Relaxed structures: W3MoS2Se4Te2

In W3MoS2Se4Te2, one Se atom in 12 (site 3 of 4) was replaced by P, As or Br. All runs used one cell of 36 atoms, in which the atoms and the lattice relaxed.

P substituting for Se (site 3 of 4) in W3MoS2Se4Te2 (P3m1), 1 in 12, relaxed in r2SCAN+D3(BJ) (VASP):
{"group": "P31m", "cell": {"a": 5.75, "c": 26.066}, "sites": [["Mo", "3c", 0, 0.3333, 0.7871], ["P", "1a", 0, 0, 0.328], ["S", "3c", 0, 0.3333, 0.9704], ["S", "3c", 0, 0.3335, 0.0865], ["Se", "1a", 0, 0, 0.2052], ["Se", "1a", 0, 0, 0.7237], ["Se", "1a", 0, 0, 0.8504], ["Se", "2b", "1/3", "2/3", 0.2072], ["Se", "2b", "1/3", "2/3", 0.3328], ["Se", "2b", "1/3", "2/3", 0.7237], ["Se", "2b", "1/3", "2/3", 0.8504], ["Te", "3c", 0, 0.3317, 0.451], ["Te", "3c", 0, 0.3336, 0.5961], ["W", "1a", 0, 0, 0.0285], ["W", "1a", 0, 0, 0.5237], ["W", "2b", "1/3", "2/3", 0.0284], ["W", "2b", "1/3", "2/3", 0.5234], ["W", "3c", 0, 0.3266, 0.2705]]}

P substituting for Se (site 3 of 4) in W3MoS2Se4Te2 (P3m1), 1 in 12, relaxed in rev-vdW-DF2 (VASP):
{"group": "P31m", "cell": {"a": 5.754, "c": 26.061}, "sites": [["Mo", "3c", 0, 0.3333, 0.787], ["P", "1a", 0, 0, 0.3291], ["S", "3c", 0, 0.3333, 0.9699], ["S", "3c", 0, 0.3335, 0.0872], ["Se", "1a", 0, 0, 0.2046], ["Se", "1a", 0, 0, 0.7229], ["Se", "1a", 0, 0, 0.8511], ["Se", "2b", "1/3", "2/3", 0.2064], ["Se", "2b", "1/3", "2/3", 0.3337], ["Se", "2b", "1/3", "2/3", 0.7229], ["Se", "2b", "1/3", "2/3", 0.8511], ["Te", "3c", 0, 0.3316, 0.4499], ["Te", "3c", 0, 0.3337, 0.597], ["W", "1a", 0, 0, 0.0285], ["W", "1a", 0, 0, 0.5236], ["W", "2b", "1/3", "2/3", 0.0285], ["W", "2b", "1/3", "2/3", 0.5233], ["W", "3c", 0, 0.3271, 0.2707]]}

As substituting for Se (site 3 of 4) in W3MoS2Se4Te2 (P3m1), 1 in 12, spin-polarized, relaxed in r2SCAN+D3(BJ) (VASP):
{"group": "P31m", "cell": {"a": 5.756, "c": 26.125}, "sites": [["As", "1a", 0, 0, 0.3323], ["Mo", "3c", 0, 0.3333, 0.7873], ["S", "3c", 0, 0.3333, 0.9702], ["S", "3c", 0, 0.3333, 0.086], ["Se", "1a", 0, 0, 0.2053], ["Se", "1a", 0, 0, 0.7241], ["Se", "1a", 0, 0, 0.8504], ["Se", "2b", "1/3", "2/3", 0.2055], ["Se", "2b", "1/3", "2/3", 0.3316], ["Se", "2b", "1/3", "2/3", 0.7241], ["Se", "2b", "1/3", "2/3", 0.8504], ["Te", "3c", 0, 0.3326, 0.4522], ["Te", "3c", 0, 0.3333, 0.5968], ["W", "1a", 0, 0, 0.0281], ["W", "1a", 0, 0, 0.5244], ["W", "2b", "1/3", "2/3", 0.0281], ["W", "2b", "1/3", "2/3", 0.5244], ["W", "3c", 0, 0.3312, 0.269]]}

As substituting for Se (site 3 of 4) in W3MoS2Se4Te2 (P3m1), 1 in 12, spin-polarized, relaxed in rev-vdW-DF2 (VASP):
{"group": "P31m", "cell": {"a": 5.757, "c": 26.153}, "sites": [["As", "1a", 0, 0, 0.3334], ["Mo", "3c", 0, 0.3333, 0.7873], ["S", "3c", 0, 0.3333, 0.9695], ["S", "3c", 0, 0.3333, 0.0864], ["Se", "1a", 0, 0, 0.2044], ["Se", "1a", 0, 0, 0.7234], ["Se", "1a", 0, 0, 0.8512], ["Se", "2b", "1/3", "2/3", 0.2044], ["Se", "2b", "1/3", "2/3", 0.3322], ["Se", "2b", "1/3", "2/3", 0.7234], ["Se", "2b", "1/3", "2/3", 0.8512], ["Te", "3c", 0, 0.3327, 0.4514], ["Te", "3c", 0, 0.3333, 0.598], ["W", "1a", 0, 0, 0.0279], ["W", "1a", 0, 0, 0.5247], ["W", "2b", "1/3", "2/3", 0.0279], ["W", "2b", "1/3", "2/3", 0.5248], ["W", "3c", 0, 0.3313, 0.2687]]}

Br substituting for Se (site 3 of 4) in W3MoS2Se4Te2 (P3m1), 1 in 12, spin-polarized, relaxed in r2SCAN+D3(BJ) (VASP):
{"group": "P31m", "cell": {"a": 5.759, "c": 26.31}, "sites": [["Br", "1a", 0, 0, 0.3296], ["Mo", "3c", 0, 0.6666, 0.7884], ["S", "3c", 0, 0.6666, 0.9698], ["S", "3c", 0, 0.6669, 0.0841], ["Se", "1a", 0, 0, 0.2051], ["Se", "1a", 0, 0, 0.7258], ["Se", "1a", 0, 0, 0.8512], ["Se", "2b", "1/3", "2/3", 0.2003], ["Se", "2b", "1/3", "2/3", 0.3293], ["Se", "2b", "1/3", "2/3", 0.7258], ["Se", "2b", "1/3", "2/3", 0.8512], ["Te", "3c", 0, 0.6665, 0.5995], ["Te", "3c", 0, 0.6668, 0.456], ["W", "1a", 0, 0, 0.0269], ["W", "1a", 0, 0, 0.5278], ["W", "2b", "1/3", "2/3", 0.027], ["W", "2b", "1/3", "2/3", 0.5277], ["W", "3c", 0, 0.649, 0.2647]]}

Br substituting for Se (site 3 of 4) in W3MoS2Se4Te2 (P3m1), 1 in 12, spin-polarized, relaxed in rev-vdW-DF2 (VASP):
{"group": "P31m", "cell": {"a": 5.756, "c": 26.315}, "sites": [["Br", "1a", 0, 0, 0.6683], ["Mo", "3c", 0, 0.3332, 0.2118], ["S", "3c", 0, 0.3331, 0.9152], ["S", "3c", 0, 0.3334, 0.0309], ["Se", "1a", 0, 0, 0.1483], ["Se", "1a", 0, 0, 0.2753], ["Se", "1a", 0, 0, 0.7969], ["Se", "2b", "1/3", "2/3", 0.1483], ["Se", "2b", "1/3", "2/3", 0.2753], ["Se", "2b", "1/3", "2/3", 0.6697], ["Se", "2b", "1/3", "2/3", 0.7997], ["Te", "3c", 0, 0.3334, 0.3996], ["Te", "3c", 0, 0.3334, 0.545], ["W", "1a", 0, 0, 0.4724], ["W", "1a", 0, 0, 0.973], ["W", "2b", "1/3", "2/3", 0.4724], ["W", "2b", "1/3", "2/3", 0.973], ["W", "3c", 0, 0.3436, 0.7349]]}
